Computed properties of Be2ZnCd3S6 (P1)

Be2ZnCd3S6 was modelled from BeZn2Te3 (Imm2; itself made from ZnTe by substitution) by replacing 75% of the Zn by Cd in an ordered pattern, then replacing Te by S.

Method
We optimised the atoms and lattice with plane-wave PBEsol in our DFT code. We then ran the hybrid HSE06@PBE (GPAW) on the result. For comparison we relaxed it with the machine-learned potential SevenNet-0+D3(BJ).

Computing times, on virtual CPUs of a shared Intel Xeon (Granite Rapids) server
Method | k-points | One run
PBEsol (our DFT code) | 4×4×4 | 3.4 min on 1 CPU
mBJ (VASP) | 4×4×4 | not given
HSE06@PBE (GPAW) | 2×2×2 | not given
SevenNet-0+D3(BJ) | n/a | under 1 s on 1 CPU
One run is the wall time to compute the 12-atom cell from scratch, at fixed geometry with those k-points, plus any analysis of its bands, orbitals and charges, which differs between methods.

The formation energy's elemental references include the S8 molecule.

Structure
data_Be2ZnCd3S6
_symmetry_space_group_name_H-M 'P1'
_symmetry_Int_Tables_number 1
_cell_length_a 6.616
_cell_length_b 6.621
_cell_length_c 6.657
_cell_angle_alpha 100.39
_cell_angle_beta 100.26
_cell_angle_gamma 119.62
loop_
_atom_site_label
_atom_site_fract_x
_atom_site_fract_y
_atom_site_fract_z
Be1 0.7472 0.7549 0.246
Be2 0.2542 0.2514 0.7502
Cd1 0.4185 0.093 0.252
Cd2 0.9102 0.5899 0.7436
Cd3 0.0902 0.4139 0.2486
Zn1 0.59 0.9076 0.7493
S1 0.0051 0.7127 0.1431
S2 0.5084 0.1885 0.6505
S3 0.4047 0.4043 0.0978
S4 0.8859 0.9078 0.6007
S5 0.705 0.0025 0.1206
S6 0.2306 0.5232 0.6475

Properties
Band gap (eV): PBEsol gives 1.91, HSE06@PBE gives 3.05
Formation energy (eV/atom): PBEsol gives −0.786, SevenNet-0+D3(BJ) gives −0.818
Volume per atom (Å³): PBEsol gives 19.74, SevenNet-0+D3(BJ) gives 19.87
Bulk modulus (GPa): SevenNet-0+D3(BJ) gives 70

In PBEsol the gap is direct; the valence edge is mainly S p; the conduction edge is mainly Cd s and S s.

Stability
At 0 K, SevenNet-0+D3(BJ) finds no imaginary vibration at the zone centre.